Relaxed structures: HfRhAs

Films of HfRhAs were cut with (001) or (010) faces. Each has the bulk's composition, and bare surfaces. Indices refer to the conventional cell of the ordered crystal (Pnma). The in-plane lattice was held at the bulk's, and all atoms relaxed.

The (001) surface of HfRhAs (Pnma), 11.3 Å film, relaxed in r2SCAN:
18
Lattice="6.5762 0 0 0 3.9003 0 0 0 23.2921" pbc="T T F"
Hf 0.158 0.975 6.697
As 4.678 2.925 6.701
Rh 2.075 2.925 7.347
Rh 4.39 0.975 8.358
As 1.764 0.975 8.83
Hf 6.309 2.925 9.224
Hf 3.117 2.925 10.268
As 4.953 0.975 10.742
Rh 0.92 0.975 11.154
Rh 5.656 2.925 12.139
As 1.623 2.925 12.55
Hf 3.459 0.975 13.024
Hf 0.267 0.975 14.068
As 4.812 2.925 14.462
Rh 2.186 2.925 14.934
Rh 4.502 0.975 15.945
As 1.898 0.975 16.591
Hf 6.418 2.925 16.595

The (001) surface of HfRhAs (Pnma), 11.3 Å film, relaxed in PBEsol:
18
Lattice="6.5192 0 0 0 3.8862 0 0 0 23.2921" pbc="T T F"
Hf 0.176 0.972 6.728
As 4.652 2.915 6.748
Rh 2.113 2.915 7.41
Rh 4.317 0.972 8.355
As 1.758 0.972 8.855
Hf 6.273 2.915 9.238
Hf 3.095 2.915 10.286
As 4.92 0.972 10.729
Rh 0.913 0.972 11.167
Rh 5.607 2.915 12.125
As 1.599 2.915 12.563
Hf 3.424 0.972 13.006
Hf 0.247 0.972 14.054
As 4.761 2.915 14.437
Rh 2.202 2.915 14.937
Rh 4.407 0.972 15.882
As 1.867 0.972 16.544
Hf 6.343 2.915 16.564

The (010) surface of HfRhAs (Pnma), 7.8 Å film, relaxed in r2SCAN:
24
Lattice="7.5661 0 0 0 6.5762 0 0 0 18.8294" pbc="T T F"
As 4.765 1.605 6.174
As 6.584 4.893 6.174
Rh 7.172 2.29 6.661
Rh 4.177 5.578 6.661
Hf 2.482 2.983 6.758
Hf 1.301 6.271 6.758
Hf 6.12 0.203 8.241
Hf 5.229 3.491 8.241
Rh 3.272 1.052 8.307
Rh 0.511 4.34 8.307
As 0.88 1.66 8.594
As 2.904 4.948 8.594
As 4.663 1.628 10.236
As 6.687 4.916 10.236
Rh 7.056 2.236 10.523
Rh 4.294 5.524 10.523
Hf 2.337 3.085 10.589
Hf 1.446 6.373 10.589
Hf 6.265 0.305 12.072
Hf 5.084 3.593 12.072
Rh 3.389 0.998 12.169
Rh 0.394 4.286 12.169
As 0.982 1.684 12.655
As 2.801 4.972 12.655

The (010) surface of HfRhAs (Pnma), 7.8 Å film, relaxed in PBEsol:
24
Lattice="7.5223 0 0 0 6.5192 0 0 0 18.8294" pbc="T T F"
As 4.764 1.558 6.21
As 6.519 4.817 6.21
Rh 7.14 2.298 6.646
Rh 4.143 5.558 6.646
Hf 2.484 2.953 6.75
Hf 1.277 6.213 6.75
Hf 6.082 0.178 8.288
Rh 3.251 1.022 8.34
Hf 5.201 3.437 8.288
Rh 0.511 4.282 8.34
As 0.868 1.656 8.574
As 2.893 4.915 8.574
As 4.629 1.604 10.256
As 6.654 4.864 10.256
Rh 7.012 2.238 10.49
Hf 2.321 3.082 10.542
Rh 4.272 5.497 10.49
Hf 1.44 6.342 10.542
Hf 6.246 0.306 12.08
Hf 5.038 3.566 12.08
Rh 3.379 0.961 12.183
Rh 0.382 4.221 12.183
As 1.003 1.702 12.619
As 2.758 4.961 12.619
